Computed properties of Y2Au2Pb (P42/mnm)

The starting structure is a calculated one from the Materials Cloud three-dimensional crystals database, as copied in the data set Massive Atomic Diversity.

Method
We optimised the atoms and lattice with plane-wave r2SCAN in our DFT code, keeping the symmetry. We then ran the hybrid HSE06 (our DFT code) on the result. For comparison we relaxed it with PBEsol (our DFT code).

Computing times, on virtual CPUs of a shared AMD EPYC server
Method | k-points | One run
r2SCAN (our DFT code) | 4×4×4 | 76 s on 2 CPUs
r2SCAN (VASP) | 4×4×4 | not given
PBEsol (our DFT code) | 4×4×4 | 81 s on 1 CPU
HSE06 (our DFT code) | 4×4×4 | 63 s on 12 CPUs
HSEsol (our DFT code) | 4×4×4 | 74 s on 12 CPUs
One run is the wall time to compute the 20-atom cell from scratch, at fixed geometry with those k-points, plus any analysis of its bands, orbitals and charges, which differs between methods.

HSE06 tends to make a metal's bands too wide and its moments too large, so a GGA is often nearer to measurement. The density of states is a broadened average over interpolated bands, and can be 20% or more from the value at the Fermi level itself.

Structure
The crystal is tetragonal (P42/mnm). Its primitive cell in extended XYZ format, in Å:
20
Lattice="8.0194 0 0 0 8.0194 0 0 0 7.4372" pbc="T T T"
Y 1.259 1.259 0
Y 6.761 6.761 0
Y 2.751 5.268 3.719
Y 5.268 2.751 3.719
Y 2.548 5.471 0
Y 5.471 2.548 0
Y 6.558 6.558 3.719
Y 1.462 1.462 3.719
Au 3.003 3.003 1.646
Au 5.017 5.017 5.791
Au 1.007 7.012 5.365
Au 7.012 1.007 2.072
Au 5.017 5.017 1.646
Au 3.003 3.003 5.791
Au 7.012 1.007 5.365
Au 1.007 7.012 2.072
Pb 0 4.01 1.859
Pb 0 4.01 5.578
Pb 4.01 0 1.859
Pb 4.01 0 5.578

Stability
At 0 K, PBEsol finds no imaginary vibration at the zone centre.

Properties
Property | r2SCAN | HSE06 | PBEsol
Formation energy (eV/atom) | −0.897 | n/a | −0.833
Volume per atom (Å³) | 23.91 | n/a | 23.17
Bulk modulus (GPa) | n/a | n/a | 85
Density of states within 0.4 eV of E_F (states/eV per atom) | 0.41 | 0.32 | 0.46

It has no band gap in r2SCAN. It has none in HSE06 or HSEsol either. With 5×5×6 k-points in place of 4×4×4, r2SCAN gives a density of states within 0.4 eV of E_F of 0.46 states/eV per atom.